Monoclinic Al3Ga2P3As2 from first principles

Al3Ga2P3As2 was modelled from In3Ga2P3As2 (Cm; itself made from InP by substitution) by replacing In by Al.

Method
Structure relaxed by PBE in a DFT program. Also run on that structure: the hybrid B3LYP. Relaxed separately: the machine-learned potential PET-OMat-S.

Computing times, on virtual CPUs of a shared Intel Xeon (Granite Rapids) server
Method | k-points | One run
PBE | 7×7×7 | 2.8 min on 2 CPUs
r2SCAN | 7×7×7 | 5.7 min on 1 CPU
B3LYP | 4×4×4 | 5.1 min on 4 CPUs
PET-OMat-S | n/a | under 1 s on 1 CPU
One run is the wall time to compute the 10-atom cell from scratch, at fixed geometry with those k-points, plus any analysis of its bands, orbitals and charges, which differs between methods.

The formation energy's elemental references include orthorhombic P.

Structure
The crystal is monoclinic (Cm). Its primitive cell in JSON:
{"lattice_angstrom": [[0.0, -3.9583, 0.0], [6.5586, 1.9792, -0.0003], [1.7883, -1.9792, 8.4383]], "species": ["P", "P", "P", "Ga", "Ga", "As", "As", "Al", "Al", "Al"], "fractional": [[0.7472, 0.75, 0.2556], [0.3506, 0.1515, 0.4503], [0.9527, 0.5495, 0.6442], [0.2014, 0.8036, 0.4008], [0.4022, 0.5956, 0.7911], [0.5506, 0.9493, 0.8482], [0.1493, 0.3503, 0.0517], [0.9917, 0.9908, 0.0074], [0.5985, 0.4042, 0.2072], [0.8059, 0.2052, 0.5935]]}

Properties
Method | Band gap (eV) | Formation energy (eV/atom) | Volume per atom (Å³) | Bulk modulus (GPa)
PBE | 1.55 | −0.495 | 21.91 | n/a
B3LYP | 2.83 | n/a | n/a | n/a
PET-OMat-S | n/a | −0.486 | 21.92 | 73

In PBE the gap is indirect; the valence edge is mainly As p and P p.

Stability
At 0 K, PET-OMat-S finds no imaginary vibration in a supercell of 40 atoms.